Computed properties of Cd2Hg5S7 (R3m)

Cd2Hg5S7 was derived from Cd2Hg5Te7 (R3m; itself made from HgTe by substitution) by replacing Te by S.

Structure relaxed by PBEsol in the program VASP. Relaxed separately: the machine-learned potential PET-MAD-S 1.6.

Computing times, on virtual CPUs of a shared server
Method | k-points | One run
PBEsol (VASP) | 7×7×7 | 3.6 min on 4 CPUs
PET-MAD-S 1.6 | n/a | under 1 s on 1 CPU
One run is the wall time to compute the 14-atom cell from scratch, at fixed geometry with those k-points, plus any analysis of its bands, orbitals and charges, which differs between methods.

The formation energy's elemental references include the S8 molecule.

data_Cd2Hg5S7
_symmetry_space_group_name_H-M 'R3m'
_symmetry_Int_Tables_number 160
_cell_length_a 4.156
_cell_length_b 4.156
_cell_length_c 71.097
_cell_angle_alpha 90
_cell_angle_beta 90
_cell_angle_gamma 120
loop_
_atom_site_label
_atom_site_fract_x
_atom_site_fract_y
_atom_site_fract_z
Cd1 0 0 0.4286
Cd2 0 0 0.8568
S1 0 0 0.0359
S2 0 0 0.7506
S3 0 0 0.4642
S4 0 0 0.1788
S5 0 0 0.8924
S6 0 0 0.6069
S7 0 0 0.3214
Hg1 0 0 0.0001
Hg2 0 0 0.7147
Hg3 0 0 0.1429
Hg4 0 0 0.5711
Hg5 0 0 0.2856

Cd has 4 S at 2.53 Å; Hg has 4 S at 2.55 Å.

At 0 K, PET-MAD-S 1.6 finds no imaginary vibration in a supercell of 56 atoms.

Property | Method and value
Formation energy (eV/atom) | PBEsol gives −0.300, PET-MAD-S 1.6 gives −0.397
Volume per atom (Å³) | PBEsol gives 25.32, PET-MAD-S 1.6 gives 25.93
Bulk modulus (GPa) | PET-MAD-S 1.6 gives 56

It has no band gap in PBEsol.